Relaxed structures: Cu2HgSiSe2Te2

In Cu2HgSiSe2Te2, a fraction x of the Cu atoms was replaced by Ag. Every composition used one cell of 16 atoms with 4 of these sites, and the atoms and the lattice relaxed.

Cu3AgHg2Si2Se4Te4 (C2), relaxed in PBEsol (VASP):
{"group": "C2", "cell": {"a": 8.386, "b": 11.809, "c": 8.254, "beta": 90.55}, "sites": [["Ag", "2b", 0, 0.7689, 0.5], ["Cu", "2b", 0, 0.2544, 0.5], ["Cu", "4c", 0.2459, 0.9821, 0.7347], ["Hg", "2a", 0, 0.2378, 0], ["Hg", "2a", 0, 0.7419, 0], ["Se", "4c", 0.2326, 0.3698, 0.5175], ["Se", "4c", 0.2498, 0.384, 0.9979], ["Si", "4c", 0.2449, 0.4824, 0.7485], ["Te", "4c", 0.0029, 0.603, 0.2669], ["Te", "4c", 0.0045, 0.1049, 0.2751]]}

CuAgHgSiSe2Te2 (Aem2), relaxed in PBEsol (VASP):
{"group": "Aem2", "cell": {"a": 8.603, "b": 8.547, "c": 11.382}, "sites": [["Ag", "4c", 0.2751, 0.25, 0.9805], ["Cu", "4b", 0.5, 0, 0.2627], ["Hg", "4a", 0, 0, 0.2355], ["Se", "4c", 0.0163, 0.25, 0.3839], ["Se", "4c", 0.4652, 0.25, 0.355], ["Si", "4c", 0.2538, 0.25, 0.4812], ["Te", "8d", 0.2765, 0.0133, 0.6144]]}

CuAg3Hg2Si2Se4Te4 (C2), relaxed in PBEsol (VASP):
{"group": "C2", "cell": {"a": 8.678, "b": 11.519, "c": 8.627, "beta": 91.0}, "sites": [["Ag", "2a", 0, 0.225, 0], ["Ag", "4c", 0.2421, 0.0183, 0.2287], ["Cu", "2a", 0, 0.7457, 0], ["Hg", "2b", 0, 0.2619, 0.5], ["Hg", "2b", 0, 0.7652, 0.5], ["Se", "4c", 0.2316, 0.6372, 0.0361], ["Se", "4c", 0.2496, 0.6198, 0.4848], ["Si", "4c", 0.2424, 0.5187, 0.2509], ["Te", "4c", 0.0077, 0.3903, 0.232], ["Te", "4c", 0.0207, 0.8891, 0.7747]]}

Ag2HgSiSe2Te2 (Aem2), relaxed in PBEsol (VASP):
{"group": "Aem2", "cell": {"a": 8.662, "b": 8.752, "c": 11.771}, "sites": [["Ag", "4b", 0.5, 0, 0.2618], ["Ag", "4c", 0.26, 0.25, 0.9842], ["Hg", "4a", 0, 0, 0.2375], ["Se", "4c", 0.0175, 0.25, 0.3766], ["Se", "4c", 0.4664, 0.25, 0.3735], ["Si", "4c", 0.2468, 0.25, 0.4813], ["Te", "8d", 0.2644, 0.0151, 0.6065]]}
